Relaxed structures: Mg5NiO6

In Mg5NiO6, every Mg atom was replaced by Zn or Cd. Each began in the structure of Mg5NiO6, and the atoms and the lattice relaxed within its symmetry.

Mg5NiO6 (C2/m), spin-polarized, relaxed in r2SCAN+rVV10:
{"group": "C2/m", "cell": {"a": 5.128, "b": 8.881, "c": 5.126, "beta": 109.47}, "sites": [["Mg", "2a", 0, 0, 0], ["Mg", "4g", 0, 0.3351, 0], ["Mg", "4h", 0, 0.1669, 0.5], ["Ni", "2d", 0, 0.5, 0.5], ["O", "4i", 0.2485, 0, 0.7513], ["O", "8j", 0.2486, 0.1676, 0.2486]]}

Mg5NiO6 (C2/m), spin-polarized, relaxed in HISS:
{"group": "C2/m", "cell": {"a": 5.121, "b": 8.869, "c": 5.12, "beta": 109.47}, "sites": [["Mg", "2a", 0, 0, 0], ["Mg", "4g", 0, 0.3346, 0], ["Mg", "4h", 0, 0.1669, 0.5], ["Ni", "2d", 0, 0.5, 0.5], ["O", "4i", 0.249, 0, 0.751], ["O", "8j", 0.249, 0.1673, 0.2491]]}

Mg5NiO6 (C2/m), spin-polarized, relaxed in HSE06:
{"group": "C2/m", "cell": {"a": 5.138, "b": 8.898, "c": 5.137, "beta": 109.47}, "sites": [["Mg", "2a", 0, 0, 0], ["Mg", "4g", 0, 0.3349, 0], ["Mg", "4h", 0, 0.1669, 0.5], ["Ni", "2d", 0, 0.5, 0.5], ["O", "4i", 0.2487, 0, 0.7512], ["O", "8j", 0.2488, 0.1674, 0.2488]]}

Zn5NiO6 (C2/m), spin-polarized, relaxed in r2SCAN+rVV10:
{"group": "C2/m", "cell": {"a": 5.191, "b": 8.99, "c": 5.191, "beta": 109.47}, "sites": [["Ni", "2d", 0, 0.5, 0.5], ["O", "4i", 0.2482, 0.5, 0.2534], ["O", "8j", 0.2476, 0.3349, 0.7496], ["Zn", "2a", 0, 0, 0], ["Zn", "4g", 0, 0.3341, 0], ["Zn", "4h", 0, 0.1668, 0.5]]}

Zn5NiO6 (C2/m), spin-polarized, relaxed in HISS:
{"group": "C2/m", "cell": {"a": 5.189, "b": 8.986, "c": 5.189, "beta": 109.48}, "sites": [["Ni", "2d", 0, 0.5, 0.5], ["O", "4i", 0.2482, 0.5, 0.2533], ["O", "8j", 0.2477, 0.3348, 0.7495], ["Zn", "2a", 0, 0, 0], ["Zn", "4g", 0, 0.334, 0], ["Zn", "4h", 0, 0.1667, 0.5]]}

Cd5NiO6 (C2/m), spin-polarized, relaxed in PBEsol:
{"group": "C2/m", "cell": {"a": 5.654, "b": 9.771, "c": 5.638, "beta": 109.65}, "sites": [["Cd", "2a", 0, 0, 0], ["Cd", "4g", 0, 0.3342, 0], ["Cd", "4h", 0, 0.1668, 0.5], ["Ni", "2d", 0, 0.5, 0.5], ["O", "4i", 0.2289, 0.5, 0.2752], ["O", "8j", 0.2337, 0.3451, 0.7401]]}

Cd5NiO6 (C2/m), spin-polarized, relaxed in r2SCAN+rVV10:
{"group": "C2/m", "cell": {"a": 5.651, "b": 9.774, "c": 5.637, "beta": 109.64}, "sites": [["Cd", "2a", 0, 0, 0], ["Cd", "4g", 0, 0.3339, 0], ["Cd", "4h", 0, 0.1667, 0.5], ["Ni", "2d", 0, 0.5, 0.5], ["O", "4i", 0.2323, 0.5, 0.2705], ["O", "8j", 0.2358, 0.3436, 0.7413]]}

Cd5NiO6 (C2/m), spin-polarized, relaxed in HISS:
{"group": "C2/m", "cell": {"a": 5.642, "b": 9.767, "c": 5.63, "beta": 109.6}, "sites": [["Cd", "2a", 0, 0, 0], ["Cd", "4g", 0, 0.3348, 0], ["Cd", "4h", 0, 0.1668, 0.5], ["Ni", "2d", 0, 0.5, 0.5], ["O", "4i", 0.2338, 0.5, 0.2696], ["O", "8j", 0.2378, 0.3425, 0.7434]]}

Cd5NiO6 (C2/m), spin-polarized, relaxed in HSE06:
{"group": "C2/m", "cell": {"a": 5.674, "b": 9.816, "c": 5.661, "beta": 109.65}, "sites": [["Cd", "2a", 0, 0, 0], ["Cd", "4g", 0, 0.3348, 0], ["Cd", "4h", 0, 0.1668, 0.5], ["Ni", "2d", 0, 0.5, 0.5], ["O", "4i", 0.2332, 0.5, 0.2706], ["O", "8j", 0.2371, 0.3429, 0.7429]]}
